Relaxed structures: TiZrN2

One point defect at a time was put into TiZrN2: N vacancy; Ti vacancy; Ti-on-Zr antisite. The perfect cell has 28 atoms. Its lattice was held, and the atoms relaxed.

A neutral N vacancy in TiZrN2 (R-3m), 28-atom cell, relaxed in PBE (VASP):
{"group": "R3", "cell": {"a": 8.309, "c": 15.296}, "sites": [["N", "3a", 0, 0, 0.7546], ["N", "9b", 0.0492, 0.8101, 0.9112], ["N", "9b", 0.0494, 0.8101, 0.4221], ["N", "9b", 0.1441, 0.4281, 0.2443], ["N", "9b", 0.1446, 0.4312, 0.7575], ["Ti", "3a", 0, 0, 0.5005], ["Ti", "9b", 0.0502, 0.7982, 0.1626], ["Ti", "9b", 0.1436, 0.4296, 0.5007], ["Zr", "3a", 0, 0, 0.0006], ["Zr", "9b", 0.0489, 0.8094, 0.666], ["Zr", "9b", 0.1377, 0.4241, 0.0022]]}

A neutral Ti vacancy in TiZrN2 (R-3m), 28-atom cell, relaxed in PBE (VASP):
{"group": "R-3", "cell": {"a": 8.309, "c": 15.296}, "sites": [["N", "6c", 0, 0, 0.2551], ["N", "18f", 0.0487, 0.8106, 0.4125], ["N", "18f", 0.0535, 0.8001, 0.9196], ["Ti", "18f", 0.0511, 0.8055, 0.6691], ["Zr", "3b", 0, 0, 0.5], ["Zr", "18f", 0.052, 0.8195, 0.1603]]}

A neutral Ti-on-Zr antisite in TiZrN2 (R-3m), 28-atom cell, relaxed in PBE (VASP):
{"group": "R-3", "cell": {"a": 8.309, "c": 15.296}, "sites": [["N", "6c", 0, 0, 0.2455], ["N", "18f", 0.0466, 0.8142, 0.9128], ["N", "18f", 0.048, 0.8101, 0.4219], ["Ti", "3a", 0, 0, 0], ["Ti", "3b", 0, 0, 0.5], ["Ti", "18f", 0.049, 0.8148, 0.1645], ["Zr", "18f", 0.0503, 0.8081, 0.667]]}
